Relaxed structures: Pb2Zn3S5

Hydrostatic pressure was applied to Pb2Zn3S5. The atoms and the lattice relaxed at each pressure.

Pb2Zn3S5 (R3m), unstable to distortion according to a learned potential, relaxed in HSE06 (VASP):
{"group": "R3m", "cell": {"a": 3.918, "c": 56.633}, "sites": [["Pb", "3a", 0, 0, 0.4026], ["Pb", "3a", 0, 0, 0.5965], ["S", "3a", 0, 0, 0.1499], ["S", "3a", 0, 0, 0.3444], ["S", "3a", 0, 0, 0.5384], ["S", "3a", 0, 0, 0.7622], ["S", "3a", 0, 0, 0.9561], ["Zn", "3a", 0, 0, 0.1936], ["Zn", "3a", 0, 0, 0.8063], ["Zn", "3a", 0, 0, 0.9999]]}

Pb2Zn3S5 (R3m), unstable to distortion according to a learned potential, relaxed in PBEsol (VASP):
{"group": "R3m", "cell": {"a": 3.871, "c": 55.695}, "sites": [["Pb", "3a", 0, 0, 0.402], ["Pb", "3a", 0, 0, 0.5959], ["S", "3a", 0, 0, 0.1502], ["S", "3a", 0, 0, 0.3446], ["S", "3a", 0, 0, 0.5387], ["S", "3a", 0, 0, 0.7626], ["S", "3a", 0, 0, 0.9566], ["Zn", "3a", 0, 0, 0.1936], ["Zn", "3a", 0, 0, 0.806], ["Zn", "3a", 0, 0, 0.9998]]}

Pb2Zn3S5 (R3m), unstable to distortion according to a learned potential, relaxed in r2SCAN (VASP):
{"group": "R3m", "cell": {"a": 3.894, "c": 56.415}, "sites": [["Pb", "3a", 0, 0, 0.4024], ["Pb", "3a", 0, 0, 0.5963], ["S", "3a", 0, 0, 0.15], ["S", "3a", 0, 0, 0.3443], ["S", "3a", 0, 0, 0.5383], ["S", "3a", 0, 0, 0.7627], ["S", "3a", 0, 0, 0.9565], ["Zn", "3a", 0, 0, 0.1935], ["Zn", "3a", 0, 0, 0.8062], ["Zn", "3a", 0, 0, 0.9998]]}

Pb2Zn3S5 (R3m), unstable to distortion according to a learned potential, relaxed in optB88-vdW (SIESTA):
{"group": "R3m", "cell": {"a": 3.969, "c": 56.441}, "sites": [["Pb", "3a", 0, 0, 0.4045], ["Pb", "3a", 0, 0, 0.5985], ["S", "3a", 0, 0, 0.0437], ["S", "3a", 0, 0, 0.2377], ["S", "3a", 0, 0, 0.4607], ["S", "3a", 0, 0, 0.6548], ["S", "3a", 0, 0, 0.8497], ["Zn", "3a", 0, 0, 0.0002], ["Zn", "3a", 0, 0, 0.194], ["Zn", "3a", 0, 0, 0.8063]]}

Pb2Zn3S5 (R3m), at 1.5 GPa, relaxed in HSE06 (VASP):
{"group": "R3m", "cell": {"a": 3.885, "c": 55.944}, "sites": [["Pb", "3a", 0, 0, 0.4021], ["Pb", "3a", 0, 0, 0.5961], ["S", "3a", 0, 0, 0.1501], ["S", "3a", 0, 0, 0.3447], ["S", "3a", 0, 0, 0.5388], ["S", "3a", 0, 0, 0.7622], ["S", "3a", 0, 0, 0.9562], ["Zn", "3a", 0, 0, 0.1937], ["Zn", "3a", 0, 0, 0.8061], ["Zn", "3a", 0, 0, 0.9999]]}

Pb2Zn3S5 (R3m), at 1.5 GPa, relaxed in PBEsol (VASP):
{"group": "R3m", "cell": {"a": 3.835, "c": 55.169}, "sites": [["Pb", "3a", 0, 0, 0.4044], ["Pb", "3a", 0, 0, 0.5985], ["S", "3a", 0, 0, 0.0433], ["S", "3a", 0, 0, 0.2374], ["S", "3a", 0, 0, 0.461], ["S", "3a", 0, 0, 0.6552], ["S", "3a", 0, 0, 0.8496], ["Zn", "3a", 0, 0, 0.0002], ["Zn", "3a", 0, 0, 0.194], ["Zn", "3a", 0, 0, 0.8063]]}

Pb2Zn3S5 (R3m), at 1.5 GPa, relaxed in r2SCAN (VASP):
{"group": "R3m", "cell": {"a": 3.859, "c": 55.796}, "sites": [["Pb", "3a", 0, 0, 0.4041], ["Pb", "3a", 0, 0, 0.5981], ["S", "3a", 0, 0, 0.0434], ["S", "3a", 0, 0, 0.2373], ["S", "3a", 0, 0, 0.4614], ["S", "3a", 0, 0, 0.6554], ["S", "3a", 0, 0, 0.8498], ["Zn", "3a", 0, 0, 0.0002], ["Zn", "3a", 0, 0, 0.1939], ["Zn", "3a", 0, 0, 0.8064]]}

Pb2Zn3S5 (R3m), at 1.5 GPa, relaxed in optB88-vdW (SIESTA):
{"group": "R3m", "cell": {"a": 3.925, "c": 55.976}, "sites": [["Pb", "3a", 0, 0, 0.4048], ["Pb", "3a", 0, 0, 0.5989], ["S", "3a", 0, 0, 0.0436], ["S", "3a", 0, 0, 0.2376], ["S", "3a", 0, 0, 0.4605], ["S", "3a", 0, 0, 0.6546], ["S", "3a", 0, 0, 0.8495], ["Zn", "3a", 0, 0, 0.0003], ["Zn", "3a", 0, 0, 0.194], ["Zn", "3a", 0, 0, 0.8062]]}

Pb2Zn3S5 (R3m), at 3 GPa, relaxed in HSE06 (VASP):
{"group": "R3m", "cell": {"a": 3.85, "c": 55.419}, "sites": [["Pb", "3a", 0, 0, 0.4017], ["Pb", "3a", 0, 0, 0.5958], ["S", "3a", 0, 0, 0.1502], ["S", "3a", 0, 0, 0.3449], ["S", "3a", 0, 0, 0.5391], ["S", "3a", 0, 0, 0.7623], ["S", "3a", 0, 0, 0.9563], ["Zn", "3a", 0, 0, 0.1937], ["Zn", "3a", 0, 0, 0.806], ["Zn", "3a", 0, 0, 0.9999]]}

Pb2Zn3S5 (R3m), at 3 GPa, relaxed in PBEsol (VASP):
{"group": "R3m", "cell": {"a": 3.801, "c": 54.751}, "sites": [["Pb", "3a", 0, 0, 0.4047], ["Pb", "3a", 0, 0, 0.5988], ["S", "3a", 0, 0, 0.0432], ["S", "3a", 0, 0, 0.2373], ["S", "3a", 0, 0, 0.4607], ["S", "3a", 0, 0, 0.6549], ["S", "3a", 0, 0, 0.8495], ["Zn", "3a", 0, 0, 0.0003], ["Zn", "3a", 0, 0, 0.1942], ["Zn", "3a", 0, 0, 0.8063]]}

Pb2Zn3S5 (R3m), at 3 GPa, relaxed in optB88-vdW (SIESTA):
{"group": "R3m", "cell": {"a": 3.89, "c": 55.561}, "sites": [["Pb", "3a", 0, 0, 0.4051], ["Pb", "3a", 0, 0, 0.5992], ["S", "3a", 0, 0, 0.0435], ["S", "3a", 0, 0, 0.2375], ["S", "3a", 0, 0, 0.4603], ["S", "3a", 0, 0, 0.6545], ["S", "3a", 0, 0, 0.8494], ["Zn", "3a", 0, 0, 0.0003], ["Zn", "3a", 0, 0, 0.1941], ["Zn", "3a", 0, 0, 0.8061]]}

Pb2Zn3S5 (R3m), at 4.5 GPa, relaxed in HSE06 (VASP):
{"group": "R3m", "cell": {"a": 3.819, "c": 55.019}, "sites": [["Pb", "3a", 0, 0, 0.4045], ["Pb", "3a", 0, 0, 0.5986], ["S", "3a", 0, 0, 0.0436], ["S", "3a", 0, 0, 0.2377], ["S", "3a", 0, 0, 0.4607], ["S", "3a", 0, 0, 0.6549], ["S", "3a", 0, 0, 0.8497], ["Zn", "3a", 0, 0, 0.0002], ["Zn", "3a", 0, 0, 0.1941], ["Zn", "3a", 0, 0, 0.8062]]}

Pb2Zn3S5 (R3m), at 4.5 GPa, relaxed in PBEsol (VASP):
{"group": "R3m", "cell": {"a": 3.77, "c": 54.423}, "sites": [["Pb", "3a", 0, 0, 0.4049], ["Pb", "3a", 0, 0, 0.5991], ["S", "3a", 0, 0, 0.0431], ["S", "3a", 0, 0, 0.2373], ["S", "3a", 0, 0, 0.4605], ["S", "3a", 0, 0, 0.6548], ["S", "3a", 0, 0, 0.8494], ["Zn", "3a", 0, 0, 0.0003], ["Zn", "3a", 0, 0, 0.1943], ["Zn", "3a", 0, 0, 0.8063]]}

Pb2Zn3S5 (R3m), at 4.5 GPa, relaxed in r2SCAN (VASP):
{"group": "R3m", "cell": {"a": 3.797, "c": 54.908}, "sites": [["Pb", "3a", 0, 0, 0.4047], ["Pb", "3a", 0, 0, 0.5988], ["S", "3a", 0, 0, 0.0432], ["S", "3a", 0, 0, 0.2373], ["S", "3a", 0, 0, 0.4609], ["S", "3a", 0, 0, 0.655], ["S", "3a", 0, 0, 0.8495], ["Zn", "3a", 0, 0, 0.0003], ["Zn", "3a", 0, 0, 0.1941], ["Zn", "3a", 0, 0, 0.8063]]}

Pb2Zn3S5 (R3m), at 4.5 GPa, relaxed in optB88-vdW (SIESTA):
{"group": "R3m", "cell": {"a": 3.849, "c": 55.342}, "sites": [["Pb", "3a", 0, 0, 0.4006], ["Pb", "3a", 0, 0, 0.5947], ["S", "3a", 0, 0, 0.1508], ["S", "3a", 0, 0, 0.3456], ["S", "3a", 0, 0, 0.5399], ["S", "3a", 0, 0, 0.7625], ["S", "3a", 0, 0, 0.9566], ["Zn", "3a", 0, 0, 0.1939], ["Zn", "3a", 0, 0, 0.8058], ["Zn", "3a", 0, 0, 0.9996]]}

Pb2Zn3S5 (R3m), at 6 GPa, relaxed in HSE06 (VASP):
{"group": "R3m", "cell": {"a": 3.79, "c": 54.69}, "sites": [["Pb", "3a", 0, 0, 0.4047], ["Pb", "3a", 0, 0, 0.5989], ["S", "3a", 0, 0, 0.0435], ["S", "3a", 0, 0, 0.2376], ["S", "3a", 0, 0, 0.4605], ["S", "3a", 0, 0, 0.6547], ["S", "3a", 0, 0, 0.8495], ["Zn", "3a", 0, 0, 0.0002], ["Zn", "3a", 0, 0, 0.1942], ["Zn", "3a", 0, 0, 0.8062]]}

Pb2Zn3S5 (R3m), at 6 GPa, relaxed in PBEsol (VASP):
{"group": "R3m", "cell": {"a": 3.74, "c": 54.152}, "sites": [["Pb", "3a", 0, 0, 0.4052], ["Pb", "3a", 0, 0, 0.5994], ["S", "3a", 0, 0, 0.043], ["S", "3a", 0, 0, 0.2373], ["S", "3a", 0, 0, 0.4603], ["S", "3a", 0, 0, 0.6546], ["S", "3a", 0, 0, 0.8493], ["Zn", "3a", 0, 0, 0.0003], ["Zn", "3a", 0, 0, 0.1944], ["Zn", "3a", 0, 0, 0.8063]]}

Pb2Zn3S5 (R3m), at 6 GPa, relaxed in r2SCAN (VASP):
{"group": "R3m", "cell": {"a": 3.769, "c": 54.588}, "sites": [["Pb", "3a", 0, 0, 0.4049], ["Pb", "3a", 0, 0, 0.599], ["S", "3a", 0, 0, 0.0431], ["S", "3a", 0, 0, 0.2372], ["S", "3a", 0, 0, 0.4607], ["S", "3a", 0, 0, 0.6548], ["S", "3a", 0, 0, 0.8494], ["Zn", "3a", 0, 0, 0.0003], ["Zn", "3a", 0, 0, 0.1942], ["Zn", "3a", 0, 0, 0.8063]]}

Pb2Zn3S5 (R3m), at 6 GPa, relaxed in optB88-vdW (SIESTA):
{"group": "R3m", "cell": {"a": 3.821, "c": 54.985}, "sites": [["Pb", "3a", 0, 0, 0.4055], ["Pb", "3a", 0, 0, 0.5996], ["S", "3a", 0, 0, 0.0433], ["S", "3a", 0, 0, 0.2374], ["S", "3a", 0, 0, 0.46], ["S", "3a", 0, 0, 0.6543], ["S", "3a", 0, 0, 0.8492], ["Zn", "3a", 0, 0, 0.0004], ["Zn", "3a", 0, 0, 0.1942], ["Zn", "3a", 0, 0, 0.8062]]}
